Monoclinic Sn2Ge4TeS5 from first principles

Sn2Ge4TeS5 was built from SnGe2Se3 (P21/m) by replacing Se by Te, then replacing 83.3% of the Te by S in an ordered pattern.

Method
PBEsol: plane-wave DFT (VASP), gave the structure
HSE06: hybrid DFT (VASP), at the PBEsol geometry
MACE-MPA-0: machine-learned potential, relaxed for itself

Computing times, on virtual CPUs of a shared Intel Xeon server
Method | k-points | One run
PBEsol (VASP) | 5×8×3 | 4.9 min on 2 CPUs
r2SCAN (VASP) | 5×8×3 | 3.8 min on 6 CPUs
TM (VASP) | 5×8×3 | 5.3 min on 6 CPUs
HSE06 (VASP) | 3×5×2 | 17 min on 16 CPUs
MACE-MPA-0 | n/a | under 1 s on 1 CPU
One run is the wall time to compute the 12-atom cell from scratch, at fixed geometry with those k-points, plus any analysis of its bands, orbitals and charges, which differs between methods.

Spin-orbit coupling is left out of the properties listed below, though the crystal holds Te. The formation energy's elemental references include the S8 molecule.

Structure
data_Sn2Ge4TeS5
_symmetry_space_group_name_H-M 'Pm'
_symmetry_Int_Tables_number 6
_cell_length_a 5.793
_cell_length_b 3.801
_cell_length_c 12.875
_cell_angle_alpha 90
_cell_angle_beta 96.11
_cell_angle_gamma 90
loop_
_atom_site_label
_atom_site_fract_x
_atom_site_fract_y
_atom_site_fract_z
Ge1 0.506 0.5 0.9144
Ge2 0.4542 0 0.0914
Ge3 0.8295 0.5 0.5718
Ge4 0.1679 0 0.4323
S1 0.088 0.5 0.8827
Te1 0.9301 0 0.0896
S2 0.2404 0.5 0.5529
S3 0.757 0 0.4517
S4 0.4654 0.5 0.2121
S5 0.5512 0 0.7973
Sn1 0.0253 0.5 0.2541
Sn2 0.9848 0 0.7497

Stability
At 0 K, MACE-MPA-0 finds no imaginary vibration in a supercell of 48 atoms. Its PBEsol energy of mixing from SnGe2Te3 and SnGe2S3 in the P21/m structure is +25 meV/atom.

Properties
Property | Method and value
Band gap (eV) | PBEsol gives 0.10, HSE06 gives 0.36
Formation energy (eV/atom) | PBEsol gives −0.265, MACE-MPA-0 gives −0.246
Volume per atom (Å³) | PBEsol gives 23.49, MACE-MPA-0 gives 25.85
Bulk modulus (GPa) | MACE-MPA-0 gives 15